Relaxed structures: Ta4NbC5

In Ta4NbC5, every Ta atom was replaced by V or W. Each began in the structure of Ta4NbC5, and the atoms and the lattice relaxed within its symmetry.

V4NbC5 (I4/mmm), held on the lattice of Ta4NbC5, relaxed in PBE (VASP):
{"group": "I4/mmm", "cell": {"a": 3.168, "c": 22.389}, "sites": [["C", "2b", 0, 0, 0.5], ["C", "4e", 0, 0, 0.1056], ["C", "4e", 0, 0, 0.2985], ["Nb", "2a", 0, 0, 0], ["V", "4e", 0, 0, 0.2025], ["V", "4e", 0, 0, 0.3904]]}
